Relaxed structures: GeSb2S2Te2

Hydrostatic pressure was applied to GeSb2S2Te2. The atoms and the lattice relaxed at each pressure.

GeSb2S2Te2 (R3m), unstable to distortion according to a learned potential, relaxed in rev-vdW-DF2 (VASP):
{"group": "R3m", "cell": {"a": 4.065, "c": 38.531}, "sites": [["Ge", "3a", 0, 0, 0.0109], ["S", "3a", 0, 0, 0.4319], ["S", "3a", 0, 0, 0.7061], ["Sb", "3a", 0, 0, 0.1332], ["Sb", "3a", 0, 0, 0.8555], ["Te", "3a", 0, 0, 0.2909], ["Te", "3a", 0, 0, 0.5715]]}

GeSb2S2Te2 (R3m), at 2 GPa, relaxed in rev-vdW-DF2 (VASP):
{"group": "R3m", "cell": {"a": 4.023, "c": 37.624}, "sites": [["Ge", "3a", 0, 0, 0.9885], ["S", "3a", 0, 0, 0.2922], ["S", "3a", 0, 0, 0.5707], ["Sb", "3a", 0, 0, 0.1453], ["Sb", "3a", 0, 0, 0.8682], ["Te", "3a", 0, 0, 0.4281], ["Te", "3a", 0, 0, 0.7071]]}

GeSb2S2Te2 (R3m), at 4 GPa, relaxed in rev-vdW-DF2 (VASP):
{"group": "R3m", "cell": {"a": 3.986, "c": 37.049}, "sites": [["Ge", "3a", 0, 0, 0.9882], ["S", "3a", 0, 0, 0.2913], ["S", "3a", 0, 0, 0.5722], ["Sb", "3a", 0, 0, 0.1458], ["Sb", "3a", 0, 0, 0.8689], ["Te", "3a", 0, 0, 0.4278], ["Te", "3a", 0, 0, 0.7059]]}

GeSb2S2Te2 (R3m), at 6 GPa, relaxed in rev-vdW-DF2 (VASP):
{"group": "R3m", "cell": {"a": 3.946, "c": 36.703}, "sites": [["Ge", "3a", 0, 0, 0.012], ["S", "3a", 0, 0, 0.4265], ["S", "3a", 0, 0, 0.7094], ["Sb", "3a", 0, 0, 0.1306], ["Sb", "3a", 0, 0, 0.8539], ["Te", "3a", 0, 0, 0.2951], ["Te", "3a", 0, 0, 0.5724]]}
